Relaxed structures: PbCdSe2

In PbCdSe2, every Cd atom was replaced by Mg, Zn or Hg. Each began in the structure of PbCdSe2, and the atoms and the lattice relaxed within its symmetry.

PbCdSe2 (Pmc21), unstable to distortion according to a learned potential, relaxed in HSE06 (VASP):
{"group": "Pmc2_1", "cell": {"a": 4.366, "b": 9.184, "c": 6.667}, "sites": [["Cd", "2a", 0, 0.3473, 0.9898], ["Pb", "2b", 0.5, 0.177, 0.4723], ["Se", "2a", 0, 0.3694, 0.3938], ["Se", "2b", 0.5, 0.1976, 0.8958]]}

PbCdSe2 (Pmc21), unstable to distortion according to a learned potential, relaxed in PBEsol (VASP):
{"group": "Pmc2_1", "cell": {"a": 4.357, "b": 9.043, "c": 6.44}, "sites": [["Cd", "2a", 0, 0.3423, 0.9874], ["Pb", "2b", 0.5, 0.1728, 0.4602], ["Se", "2a", 0, 0.3709, 0.4011], ["Se", "2b", 0.5, 0.1876, 0.903]]}

PbZnSe2 (Pmc21), unstable to distortion according to a learned potential, relaxed in PBEsol (VASP) (doubtful: two programs disagree under PBEsol):
{"group": "Pmc2_1", "cell": {"a": 4.078, "b": 8.826, "c": 6.436}, "sites": [["Pb", "2b", 0.5, 0.1753, 0.4689], ["Se", "2a", 0, 0.385, 0.3767], ["Se", "2b", 0.5, 0.2104, 0.9089], ["Zn", "2a", 0, 0.3505, 0.9972]]}

PbZnSe2 (Pmc21), unstable to distortion according to a learned potential, relaxed in r2SCAN (VASP) (doubtful: two programs disagree under PBEsol):
{"group": "Pmc2_1", "cell": {"a": 4.086, "b": 9.02, "c": 6.518}, "sites": [["Pb", "2b", 0.5, 0.179, 0.4736], ["Se", "2a", 0, 0.3836, 0.3758], ["Se", "2b", 0.5, 0.2206, 0.9054], ["Zn", "2a", 0, 0.3565, 0.997]]}

PbHgSe2 (Pmc21), unstable to distortion according to a learned potential, relaxed in HSE06 (VASP) (doubtful: two programs disagree under PBEsol):
{"group": "Pmc2_1", "cell": {"a": 4.354, "b": 9.214, "c": 6.752}, "sites": [["Hg", "2a", 0, 0.3413, 0.9945], ["Pb", "2b", 0.5, 0.1813, 0.4714], ["Se", "2a", 0, 0.3733, 0.3949], ["Se", "2b", 0.5, 0.1944, 0.8909]]}

PbMgSe2 (Pmc21), held on the lattice of PbCdSe2, relaxed in HSE06 (VASP):
{"group": "Pmc2_1", "cell": {"a": 4.362, "b": 9.192, "c": 6.664}, "sites": [["Mg", "2a", 0, 0.355, 0.9903], ["Pb", "2b", 0.5, 0.1824, 0.479], ["Se", "2a", 0, 0.3723, 0.383], ["Se", "2b", 0.5, 0.2183, 0.8995]]}

PbMgSe2 (Pmc21), held on the lattice of PbCdSe2, relaxed in PBEsol (VASP):
{"group": "Pmc2_1", "cell": {"a": 4.355, "b": 9.038, "c": 6.454}, "sites": [["Mg", "2a", 0, 0.3479, 0.9861], ["Pb", "2b", 0.5, 0.1738, 0.4663], ["Se", "2a", 0, 0.3717, 0.3905], ["Se", "2b", 0.5, 0.201, 0.9088]]}

PbMgSe2 (Pmc21), held on the lattice of PbCdSe2, relaxed in r2SCAN (VASP):
{"group": "Pmc2_1", "cell": {"a": 4.349, "b": 9.201, "c": 6.608}, "sites": [["Mg", "2a", 0, 0.3543, 0.9898], ["Pb", "2b", 0.5, 0.1795, 0.4755], ["Se", "2a", 0, 0.3727, 0.3847], ["Se", "2b", 0.5, 0.2158, 0.9017]]}
